Relaxed structures: PtZn

Films of PtZn with (110) faces were cut to different thicknesses. Each has the bulk's composition, and bare surfaces. The in-plane lattice was held at the bulk's, and all atoms relaxed.

The (110) surface of PtZn (P4/mmm), 6.1 Å film, relaxed in PBE (VASP):
6
Lattice="3.5376 0 0 0 4.0661 0 0 0 17.0662" pbc="T T F"
Zn 1.769 0 6.391
Pt 0 2.033 6.618
Pt 0 0 8.533
Zn 1.769 2.033 8.533
Pt 0 2.033 10.449
Zn 1.769 0 10.675

The (110) surface of PtZn (P4/mmm), 10.2 Å film, relaxed in PBE (VASP):
10
Lattice="3.5376 0 0 0 4.0661 0 0 0 21.1323" pbc="T T F"
Zn 1.769 0 6.407
Pt 0 2.033 6.611
Pt 0 0 8.538
Zn 1.769 2.033 8.546
Zn 1.769 0 10.566
Pt 0 2.033 10.566
Pt 0 0 12.594
Zn 1.769 2.033 12.586
Pt 0 2.033 14.521
Zn 1.769 0 14.726

The (110) surface of PtZn (P4/mmm), 14.2 Å film, relaxed in PBE (VASP):
14
Lattice="3.5376 0 0 0 4.0661 0 0 0 25.1985" pbc="T T F"
Zn 1.769 0 6.4
Pt 0 2.033 6.612
Pt 0 0 8.531
Zn 1.769 2.033 8.547
Zn 1.769 0 10.559
Pt 0 2.033 10.564
Pt 0 0 12.599
Zn 1.769 2.033 12.599
Zn 1.769 0 14.64
Pt 0 2.033 14.634
Pt 0 0 16.667
Zn 1.769 2.033 16.651
Pt 0 2.033 18.587
Zn 1.769 0 18.798

The (110) surface of PtZn (P4/mmm), 18.3 Å film, relaxed in PBE (VASP):
18
Lattice="3.5376 0 0 0 4.0661 0 0 0 29.2646" pbc="T T F"
Zn 1.769 0 6.404
Pt 0 2.033 6.616
Pt 0 0 8.536
Zn 1.769 2.033 8.553
Zn 1.769 0 10.564
Pt 0 2.033 10.565
Pt 0 0 12.599
Zn 1.769 2.033 12.6
Zn 1.769 0 14.632
Pt 0 2.033 14.632
Pt 0 0 16.666
Zn 1.769 2.033 16.665
Zn 1.769 0 18.7
Pt 0 2.033 18.7
Pt 0 0 20.729
Zn 1.769 2.033 20.712
Pt 0 2.033 22.649
Zn 1.769 0 22.861
